Relaxed structures: MgO2

The amount of B in MgO2 was varied, by putting it in place of one O atom in cells of 48, 24 and 12 atoms. In each cell the atoms and the lattice relaxed.

B substituting for O in MgO2 (Pa-3), 3.12% B, spin-polarized, relaxed in r2SCAN:
{"group": "R3", "cell": {"a": 13.747, "c": 8.441}, "sites": [["B", "3a", 0, 0, 0.4704], ["Mg", "3a", 0, 0, 0.9966], ["Mg", "9b", 0, 0.2519, 0.9986], ["Mg", "9b", 0.003, 0.499, 0.9992], ["Mg", "9b", 0.0828, 0.6674, 0.6648], ["Mg", "9b", 0.0863, 0.9127, 0.673], ["Mg", "9b", 0.1768, 0.0873, 0.321], ["O", "3a", 0, 0, 0.6192], ["O", "9b", 0.0044, 0.5034, 0.5853], ["O", "9b", 0.0252, 0.637, 0.1355], ["O", "9b", 0.0252, 0.1371, 0.133], ["O", "9b", 0.0301, 0.2089, 0.4675], ["O", "9b", 0.0514, 0.3523, 0.197], ["O", "9b", 0.0524, 0.857, 0.1919], ["O", "9b", 0.1396, 0.1145, 0.8639], ["O", "9b", 0.1434, 0.6982, 0.1939], ["O", "9b", 0.1671, 0.8317, 0.743], ["O", "9b", 0.1907, 0.4693, 0.4703]]}

B substituting for O in MgO2 (Pa-3), 3.12% B, spin-polarized, relaxed in PBEsol:
{"group": "R3", "cell": {"a": 13.756, "c": 8.455}, "sites": [["B", "3a", 0, 0, 0.4705], ["Mg", "3a", 0, 0, 0.9964], ["Mg", "9b", 0, 0.2519, 0.9984], ["Mg", "9b", 0.0029, 0.4988, 0.9992], ["Mg", "9b", 0.0827, 0.6673, 0.6649], ["Mg", "9b", 0.0862, 0.9127, 0.6729], ["Mg", "9b", 0.176, 0.0871, 0.3212], ["O", "3a", 0, 0, 0.6202], ["O", "9b", 0.0041, 0.5031, 0.5848], ["O", "9b", 0.0254, 0.1373, 0.133], ["O", "9b", 0.0255, 0.6371, 0.1358], ["O", "9b", 0.0297, 0.2091, 0.4679], ["O", "9b", 0.0519, 0.3533, 0.1963], ["O", "9b", 0.0529, 0.8574, 0.1917], ["O", "9b", 0.1399, 0.1145, 0.8639], ["O", "9b", 0.1431, 0.6978, 0.1938], ["O", "9b", 0.1671, 0.8316, 0.7435], ["O", "9b", 0.191, 0.4695, 0.4705]]}

B substituting for O in MgO2 (Pa-3), 6.25% B, spin-polarized, relaxed in r2SCAN:
{"group": "R3", "cell": {"a": 6.899, "c": 17.04}, "sites": [["B", "3a", 0, 0, 0.7635], ["Mg", "3a", 0, 0, 0.0041], ["Mg", "3a", 0, 0, 0.5001], ["Mg", "9b", 0.01, 0.5084, 0.9997], ["Mg", "9b", 0.1704, 0.3457, 0.8382], ["O", "3a", 0, 0, 0.2095], ["O", "3a", 0, 0, 0.2963], ["O", "3a", 0, 0, 0.6895], ["O", "9b", 0.0363, 0.7671, 0.0712], ["O", "9b", 0.0492, 0.77, 0.5697], ["O", "9b", 0.0934, 0.3972, 0.1006], ["O", "9b", 0.1078, 0.3916, 0.5996]]}

B substituting for O in MgO2 (Pa-3), 6.25% B, spin-polarized, relaxed in PBEsol:
{"group": "R3", "cell": {"a": 6.901, "c": 17.066}, "sites": [["B", "3a", 0, 0, 0.7635], ["Mg", "3a", 0, 0, 0.0041], ["Mg", "3a", 0, 0, 0.5003], ["Mg", "9b", 0.0099, 0.5083, 0.9998], ["Mg", "9b", 0.17, 0.3444, 0.8381], ["O", "3a", 0, 0, 0.2095], ["O", "3a", 0, 0, 0.2959], ["O", "3a", 0, 0, 0.6889], ["O", "9b", 0.0384, 0.7679, 0.0715], ["O", "9b", 0.05, 0.7705, 0.5698], ["O", "9b", 0.0943, 0.3962, 0.1003], ["O", "9b", 0.1082, 0.3915, 0.5997]]}

B substituting for O in MgO2 (Pa-3), 12.5% B, spin-polarized, relaxed in r2SCAN:
12
Lattice="5.1312 0.2966 -0.2704 0.2935 5.1526 0.019 -0.2679 0.0237 4.8271" pbc="T T T"
Mg 5.029 5.184 -0.02
O 4.831 2.254 0.347
O 3.09 4.826 0.264
Mg 2.7 5.045 2.143
B 2.613 2.376 2.184
O 0.561 4.485 2.212
O 4.501 0.551 2.719
Mg 0.02 2.373 2.675
O 1.799 1.587 2.847
O 3.332 3.314 2.792
O 0.351 2.936 4.708
Mg 2.554 2.955 4.66

B substituting for O in MgO2 (Pa-3), 12.5% B, spin-polarized, relaxed in PBEsol:
12
Lattice="5.135 0.2954 -0.2673 0.2941 5.1365 0.0313 -0.265 0.0349 4.8445" pbc="T T T"
Mg 5.025 5.171 -0.018
O 3.08 4.812 0.267
O 4.842 2.248 0.357
Mg 2.684 5.029 2.148
B 2.65 2.358 2.219
O 0.549 4.489 2.221
O 4.503 0.564 2.719
Mg 0.032 2.389 2.672
O 3.347 3.317 2.834
O 1.806 1.585 2.879
O 0.36 2.934 4.739
Mg 2.55 2.935 4.702
